Relaxed structures: NbTi3O8

In NbTi3O8, every Ti atom was replaced by V, Hf or W. Each began in the structure of NbTi3O8, and the atoms and the lattice relaxed within its symmetry.

NbTi3O8 (P2/m), relaxed in PBE (VASP):
{"group": "P2/m", "cell": {"a": 4.707, "b": 2.983, "c": 9.419, "beta": 90.57}, "sites": [["Nb", "1b", 0, 0.5, 0], ["O", "2m", 0.1918, 0, 0.4027], ["O", "2m", 0.2087, 0, 0.8979], ["O", "2n", 0.2987, 0.5, 0.1544], ["O", "2n", 0.3096, 0.5, 0.65], ["Ti", "1f", 0, 0.5, 0.5], ["Ti", "2m", 0.4945, 0, 0.2592]]}

NbV3O8 (P2/m), spin-polarized, relaxed in PBE (VASP):
{"group": "P2/m", "cell": {"a": 4.658, "b": 2.951, "c": 9.307, "beta": 90.89}, "sites": [["Nb", "1b", 0, 0.5, 0], ["O", "2m", 0.1984, 0, 0.8999], ["O", "2m", 0.1994, 0, 0.4015], ["O", "2n", 0.3024, 0.5, 0.6486], ["O", "2n", 0.306, 0.5, 0.1543], ["V", "1f", 0, 0.5, 0.5], ["V", "2m", 0.4841, 0, 0.2677]]}

NbHf3O8 (P2/m), relaxed in PBE (VASP):
{"group": "P2/m", "cell": {"a": 4.874, "b": 3.179, "c": 9.721, "beta": 90.46}, "sites": [["Hf", "1f", 0, 0.5, 0.5], ["Hf", "2m", 0.4982, 0, 0.249], ["Nb", "1b", 0, 0.5, 0], ["O", "2m", 0.1924, 0, 0.4009], ["O", "2m", 0.1971, 0, 0.9011], ["O", "2n", 0.2987, 0.5, 0.1491], ["O", "2n", 0.3093, 0.5, 0.6521]]}

NbHf3O8 (P2/m), relaxed in PBEsol (SIESTA):
{"group": "P2/m", "cell": {"a": 4.836, "b": 3.161, "c": 9.626, "beta": 90.42}, "sites": [["Hf", "1f", 0, 0.5, 0.5], ["Hf", "2m", 0.4984, 0, 0.2489], ["Nb", "1b", 0, 0.5, 0], ["O", "2m", 0.1916, 0, 0.4004], ["O", "2m", 0.1952, 0, 0.9005], ["O", "2n", 0.3004, 0.5, 0.1484], ["O", "2n", 0.3099, 0.5, 0.6517]]}

NbW3O8 (P2/m), relaxed in PBEsol (SIESTA):
{"group": "P2/m", "cell": {"a": 4.965, "b": 2.72, "c": 9.933, "beta": 90.2}, "sites": [["Nb", "1b", 0, 0.5, 0], ["O", "2m", 0.2197, 0, 0.6076], ["O", "2m", 0.2205, 0, 0.1125], ["O", "2n", 0.2803, 0.5, 0.3599], ["O", "2n", 0.2879, 0.5, 0.8552], ["W", "1f", 0, 0.5, 0.5], ["W", "2m", 0.498, 0, 0.251]]}

NbW3O8 (P2/m), held on the lattice of NbTi3O8, relaxed in PBE (VASP):
{"group": "P2/m", "cell": {"a": 4.707, "b": 2.983, "c": 9.419, "beta": 90.57}, "sites": [["Nb", "1b", 0, 0.5, 0], ["O", "2m", 0.2103, 0, 0.895], ["O", "2m", 0.2104, 0, 0.3967], ["O", "2n", 0.2911, 0.5, 0.6463], ["O", "2n", 0.2948, 0.5, 0.1492], ["W", "1f", 0, 0.5, 0.5], ["W", "2m", 0.4998, 0, 0.2507]]}

NbW3O8 (P2/m), held on the lattice of NbTi3O8, relaxed in PBEsol (SIESTA):
{"group": "P2/m", "cell": {"a": 4.668, "b": 2.954, "c": 9.322, "beta": 90.58}, "sites": [["Nb", "1b", 0, 0.5, 0], ["O", "2m", 0.21, 0, 0.397], ["O", "2m", 0.2104, 0, 0.8945], ["O", "2n", 0.2916, 0.5, 0.6462], ["O", "2n", 0.2958, 0.5, 0.1496], ["W", "1f", 0, 0.5, 0.5], ["W", "2m", 0.4997, 0, 0.251]]}
